Relaxed structures: GeSiO4

In GeSiO4, every Ge atom was replaced by Ti or Sn. Each began in the structure of GeSiO4, and the atoms and the lattice relaxed within its symmetry.

SnSiO4 (Pmn21), held on the lattice of GeSiO4, relaxed in PBE (VASP):
{"group": "Pmn2_1", "cell": {"a": 2.8, "b": 8.749, "c": 4.349}, "sites": [["O", "2a", 0, 0.025, 0.6985], ["O", "2a", 0, 0.191, 0.3101], ["O", "2a", 0, 0.5471, 0.7483], ["O", "2a", 0, 0.7429, 0.252], ["Si", "2a", 0, 0.8919, 0.9946], ["Sn", "2a", 0, 0.357, 0.9964]]}
